Relaxed structures: Ag3NO3Se

In Ag3NO3Se, one O atom in 12 was replaced by Ge, Br or Sb. All runs used one cell of 32 atoms, in which the atoms and the lattice relaxed.

Ge substituting for O in Ag3NO3Se (R3c), 1 in 12, relaxed in r2SCAN:
32
Lattice="-4.3767 7.7422 0.7474 3.9252 7.4752 0.3436 0.5233 -5.6695 -8.328" pbc="T T T"
Ag 3.225 0.19 -7.949
Ag -1.803 1.465 -7.591
Se 0.46 4.338 -6.965
O 0.348 5.914 -6.378
N 0.154 9.418 -6.428
O -0.872 3.545 -6.313
O 1.774 3.562 -6.305
Ag 1.022 1.165 -6.212
Ag -2.432 5.141 -5.911
Ag 1.861 6.991 -5.172
Ge 0.25 -2.225 -4.988
N 0.035 -0.345 -4.774
Se -0.121 9.73 -4.712
O -1.305 8.548 -4.251
O 1.306 9.084 -3.957
Ag -0.732 6.667 -3.55
Ag -1.483 3.337 -3.525
Ag 1.946 4.569 -3.474
Se 0.043 0.011 -3.043
O 0.315 1.642 -2.817
N -0.143 4.835 -2.715
O 2.528 7.054 -1.985
Ag 0.025 11.738 -1.672
O -3.108 6.886 -1.615
Ag 1.052 8.541 -1.357
Ag -2.144 9.744 -1.099
Se -0.161 4.882 -0.974
O -1.306 3.846 -0.369
O 1.346 4.342 -0.431
N -0.155 9.973 -0.359
O -0.39 6.393 -0.272
Ag -0.588 1.772 0.002

Ge substituting for O in Ag3NO3Se (R3c), 1 in 12, relaxed in PBEsol:
32
Lattice="-4.357 7.5936 0.7948 3.8942 7.3202 0.4055 0.5068 -5.6098 -8.4303" pbc="T T T"
Ag 3.158 0.17 -7.985
Ag -1.812 1.404 -7.667
Se 0.462 4.228 -6.996
O 0.427 5.842 -6.46
O 1.76 3.382 -6.355
N 0.163 9.153 -6.437
O -0.893 3.498 -6.299
Ag 0.994 1.079 -6.238
Ag -2.457 5.006 -5.902
Ag 1.891 6.797 -5.187
Ge 0.179 -2.24 -5.067
N 0.018 -0.339 -4.822
Se -0.136 9.506 -4.706
O -1.303 8.286 -4.267
O 1.31 8.896 -3.948
Ag -0.711 6.443 -3.585
Ag -1.527 3.249 -3.483
Ag 1.882 4.455 -3.444
Se 0.017 -0.021 -3.062
O 0.346 1.613 -2.811
N -0.166 4.672 -2.691
O 2.436 6.912 -1.95
Ag -0.023 11.452 -1.656
O -3.158 6.63 -1.585
Ag 1.08 8.415 -1.261
Ag -2.17 9.542 -0.979
Se -0.183 4.793 -0.928
O 1.354 4.297 -0.38
O -1.294 3.72 -0.3
N -0.193 9.76 -0.307
O -0.447 6.323 -0.247
Ag -0.516 1.715 0.007

Br substituting for O in Ag3NO3Se (R3c), 1 in 12, relaxed in r2SCAN:
32
Lattice="-4.2526 8.1626 0.2066 4.005 8.0047 0.341 -0.0501 -5.6959 -7.7998" pbc="T T T"
Ag -0.57 -3.975 -7.652
Se -0.165 5.26 -6.849
N -0.319 10.17 -6.515
O 0.26 6.788 -6.329
O 0.929 4.14 -6.207
O -1.651 4.953 -6.184
Ag 1.526 -1.104 -5.813
Ag 0.263 2.183 -5.604
Ag 1.947 7.539 -5.173
N -0.096 0.233 -4.863
Br -0.082 -3.05 -4.74
Se -0.497 10.088 -4.743
O -1.273 8.608 -4.381
O 1.12 9.796 -4.215
Ag -1.693 3.418 -3.661
Ag 1.54 4.857 -3.665
Ag -0.638 6.835 -3.499
Se -0.018 0.168 -3.125
N -0.407 4.878 -2.723
O 0.332 1.667 -2.443
O -3.161 7.243 -2.3
O 2.491 7.729 -2.151
Ag 1.183 9.354 -1.512
Ag -1.979 10.339 -1.519
Ag 0.354 13.029 -1.456
Se -0.154 4.977 -1.014
N -0.074 10.936 -0.795
O 1.467 4.721 -0.641
O -0.472 6.516 -0.415
O -1.037 3.865 -0.166
Ag 2.64 6.42 0.072
Ag -2.425 7.194 0.195

Br substituting for O in Ag3NO3Se (R3c), 1 in 12, relaxed in PBEsol:
32
Lattice="-4.2495 8.0738 0.2206 3.9456 7.8878 0.385 -0.0566 -5.6491 -7.8649" pbc="T T T"
Ag -0.531 -3.994 -7.728
Se -0.215 5.214 -6.852
N -0.379 9.992 -6.522
O 0.272 6.746 -6.369
O 0.837 4.053 -6.188
O -1.735 4.995 -6.2
Ag 1.457 -1.079 -5.812
Ag 0.17 2.137 -5.602
Ag 1.866 7.436 -5.119
N -0.134 0.203 -4.895
Br -0.08 -3.048 -4.84
Se -0.565 9.955 -4.727
O -1.318 8.453 -4.333
O 1.069 9.698 -4.198
Ag -1.713 3.379 -3.656
Ag 1.546 4.82 -3.652
Ag -0.664 6.686 -3.529
Se -0.016 0.15 -3.131
N -0.387 4.769 -2.768
O 0.416 1.651 -2.479
O -3.188 7.076 -2.312
O 2.418 7.661 -2.074
Ag -1.953 10.181 -1.482
Ag 0.206 12.812 -1.511
Ag 1.19 9.286 -1.427
Se -0.178 4.888 -1.027
N -0.106 10.8 -0.757
O 1.461 4.689 -0.647
O -0.557 6.424 -0.432
O -1.032 3.723 -0.199
Ag 2.602 6.312 0.135
Ag -2.467 7.06 0.208
